Relaxed structures: TiMo2RuN4

In TiMo2RuN4, every Mo atom was replaced by V, Nb or W. Each began in the structure of TiMo2RuN4, and the atoms and the lattice relaxed within its symmetry.

TiMo2RuN4 (P-3m1), relaxed in rev-vdW-DF2 (VASP):
{"group": "P-3m1", "cell": {"a": 2.858, "c": 11.168}, "sites": [["Mo", "2c", 0, 0, 0.2514], ["N", "2d", "1/3", "2/3", 0.133], ["N", "2d", "1/3", "2/3", 0.3743], ["Ru", "1a", 0, 0, 0], ["Ti", "1b", 0, 0, 0.5]]}

TiMo2RuN4 (P-3m1), relaxed in r2SCAN-L (VASP):
{"group": "P-3m1", "cell": {"a": 2.873, "c": 11.177}, "sites": [["Mo", "2c", 0, 0, 0.2516], ["N", "2d", "1/3", "2/3", 0.1331], ["N", "2d", "1/3", "2/3", 0.3751], ["Ru", "1a", 0, 0, 0], ["Ti", "1b", 0, 0, 0.5]]}

TiMo2RuN4 (P-3m1), relaxed in r2SCAN+SOC (our DFT code):
{"group": "P-3m1", "cell": {"a": 2.864, "c": 11.11}, "sites": [["Mo", "2c", 0, 0, 0.2509], ["N", "2d", "1/3", "2/3", 0.1319], ["N", "2d", "1/3", "2/3", 0.3741], ["Ru", "1a", 0, 0, 0], ["Ti", "1b", 0, 0, 0.5]]}

TiV2RuN4 (P-3m1), relaxed in PBEsol (our DFT code):
{"group": "P-3m1", "cell": {"a": 2.786, "c": 10.606}, "sites": [["N", "2d", "1/3", "2/3", 0.135], ["N", "2d", "1/3", "2/3", 0.3703], ["Ru", "1a", 0, 0, 0], ["Ti", "1b", 0, 0, 0.5], ["V", "2c", 0, 0, 0.2488]]}

TiV2RuN4 (P-3m1), relaxed in rev-vdW-DF2 (VASP):
{"group": "P-3m1", "cell": {"a": 2.806, "c": 10.667}, "sites": [["N", "2d", "1/3", "2/3", 0.1354], ["N", "2d", "1/3", "2/3", 0.3709], ["Ru", "1a", 0, 0, 0], ["Ti", "1b", 0, 0, 0.5], ["V", "2c", 0, 0, 0.2488]]}

TiV2RuN4 (P-3m1), relaxed in r2SCAN-L (VASP):
{"group": "P-3m1", "cell": {"a": 2.822, "c": 10.669}, "sites": [["N", "2d", "1/3", "2/3", 0.136], ["N", "2d", "1/3", "2/3", 0.3723], ["Ru", "1a", 0, 0, 0], ["Ti", "1b", 0, 0, 0.5], ["V", "2c", 0, 0, 0.2489]]}

TiV2RuN4 (P-3m1), relaxed in r2SCAN+SOC (our DFT code):
{"group": "P-3m1", "cell": {"a": 2.814, "c": 10.613}, "sites": [["N", "2d", "1/3", "2/3", 0.1351], ["N", "2d", "1/3", "2/3", 0.3718], ["Ru", "1a", 0, 0, 0], ["Ti", "1b", 0, 0, 0.5], ["V", "2c", 0, 0, 0.2483]]}

TiV2RuN4 (P-3m1), relaxed in HSE06 (our DFT code):
{"group": "P-3m1", "cell": {"a": 2.793, "c": 10.539}, "sites": [["N", "2d", "1/3", "2/3", 0.1348], ["N", "2d", "1/3", "2/3", 0.3705], ["Ru", "1a", 0, 0, 0], ["Ti", "1b", 0, 0, 0.5], ["V", "2c", 0, 0, 0.2477]]}

TiNb2RuN4 (P-3m1), relaxed in PBEsol (our DFT code):
{"group": "P-3m1", "cell": {"a": 2.925, "c": 10.947}, "sites": [["N", "2d", "1/3", "2/3", 0.125], ["N", "2d", "1/3", "2/3", 0.3779], ["Nb", "2c", 0, 0, 0.2485], ["Ru", "1a", 0, 0, 0], ["Ti", "1b", 0, 0, 0.5]]}

TiNb2RuN4 (P-3m1), relaxed in r2SCAN-L (VASP):
{"group": "P-3m1", "cell": {"a": 2.958, "c": 11.016}, "sites": [["N", "2d", "1/3", "2/3", 0.1259], ["N", "2d", "1/3", "2/3", 0.3795], ["Nb", "2c", 0, 0, 0.2489], ["Ru", "1a", 0, 0, 0], ["Ti", "1b", 0, 0, 0.5]]}

TiNb2RuN4 (P-3m1), relaxed in r2SCAN+SOC (our DFT code):
{"group": "P-3m1", "cell": {"a": 2.953, "c": 10.965}, "sites": [["N", "2d", "1/3", "2/3", 0.1247], ["N", "2d", "1/3", "2/3", 0.3791], ["Nb", "2c", 0, 0, 0.2484], ["Ru", "1a", 0, 0, 0], ["Ti", "1b", 0, 0, 0.5]]}

TiNb2RuN4 (P-3m1), relaxed in HSE06 (our DFT code):
{"group": "P-3m1", "cell": {"a": 2.938, "c": 10.884}, "sites": [["N", "2d", "1/3", "2/3", 0.1241], ["N", "2d", "1/3", "2/3", 0.3786], ["Nb", "2c", 0, 0, 0.2479], ["Ru", "1a", 0, 0, 0], ["Ti", "1b", 0, 0, 0.5]]}

TiW2RuN4 (P-3m1), relaxed in PBEsol (our DFT code):
{"group": "P-3m1", "cell": {"a": 2.845, "c": 11.186}, "sites": [["N", "2d", "1/3", "2/3", 0.1348], ["N", "2d", "1/3", "2/3", 0.3724], ["Ru", "1a", 0, 0, 0], ["Ti", "1b", 0, 0, 0.5], ["W", "2c", 0, 0, 0.2513]]}

TiW2RuN4 (P-3m1), relaxed in r2SCAN-L (VASP):
{"group": "P-3m1", "cell": {"a": 2.875, "c": 11.295}, "sites": [["N", "2d", "1/3", "2/3", 0.1356], ["N", "2d", "1/3", "2/3", 0.3729], ["Ru", "1a", 0, 0, 0], ["Ti", "1b", 0, 0, 0.5], ["W", "2c", 0, 0, 0.2518]]}

TiW2RuN4 (P-3m1), relaxed in r2SCAN+SOC (our DFT code):
{"group": "P-3m1", "cell": {"a": 2.864, "c": 11.212}, "sites": [["N", "2d", "1/3", "2/3", 0.1344], ["N", "2d", "1/3", "2/3", 0.3717], ["Ru", "1a", 0, 0, 0], ["Ti", "1b", 0, 0, 0.5], ["W", "2c", 0, 0, 0.251]]}

TiW2RuN4 (P-3m1), relaxed in HSE06 (our DFT code):
{"group": "P-3m1", "cell": {"a": 2.861, "c": 11.085}, "sites": [["N", "2d", "1/3", "2/3", 0.131], ["N", "2d", "1/3", "2/3", 0.3701], ["Ru", "1a", 0, 0, 0], ["Ti", "1b", 0, 0, 0.5], ["W", "2c", 0, 0, 0.2491]]}

TiNb2RuN4 (P-3m1), held on the lattice of TiMo2RuN4, relaxed in r2SCAN (our DFT code):
{"group": "P-3m1", "cell": {"a": 2.864, "c": 11.11}, "sites": [["N", "2d", "1/3", "2/3", 0.1244], ["N", "2d", "1/3", "2/3", 0.3794], ["Nb", "2c", 0, 0, 0.2497], ["Ru", "1a", 0, 0, 0], ["Ti", "1b", 0, 0, 0.5]]}

TiNb2RuN4 (P-3m1), held on the lattice of TiMo2RuN4, relaxed in PBEsol (our DFT code):
{"group": "P-3m1", "cell": {"a": 2.839, "c": 11.091}, "sites": [["N", "2d", "1/3", "2/3", 0.125], ["N", "2d", "1/3", "2/3", 0.3784], ["Nb", "2c", 0, 0, 0.2498], ["Ru", "1a", 0, 0, 0], ["Ti", "1b", 0, 0, 0.5]]}

TiNb2RuN4 (P-3m1), held on the lattice of TiMo2RuN4, relaxed in r2SCAN-L (VASP):
{"group": "P-3m1", "cell": {"a": 2.873, "c": 11.177}, "sites": [["N", "2d", "1/3", "2/3", 0.1255], ["N", "2d", "1/3", "2/3", 0.3797], ["Nb", "2c", 0, 0, 0.2502], ["Ru", "1a", 0, 0, 0], ["Ti", "1b", 0, 0, 0.5]]}

TiNb2RuN4 (P-3m1), held on the lattice of TiMo2RuN4, relaxed in r2SCAN+SOC (our DFT code):
{"group": "P-3m1", "cell": {"a": 2.864, "c": 11.11}, "sites": [["N", "2d", "1/3", "2/3", 0.1245], ["N", "2d", "1/3", "2/3", 0.3794], ["Nb", "2c", 0, 0, 0.2497], ["Ru", "1a", 0, 0, 0], ["Ti", "1b", 0, 0, 0.5]]}

TiNb2RuN4 (P-3m1), held on the lattice of TiMo2RuN4, relaxed in HSE06 (our DFT code):
{"group": "P-3m1", "cell": {"a": 2.849, "c": 11.006}, "sites": [["N", "2d", "1/3", "2/3", 0.1237], ["N", "2d", "1/3", "2/3", 0.3788], ["Nb", "2c", 0, 0, 0.2491], ["Ru", "1a", 0, 0, 0], ["Ti", "1b", 0, 0, 0.5]]}
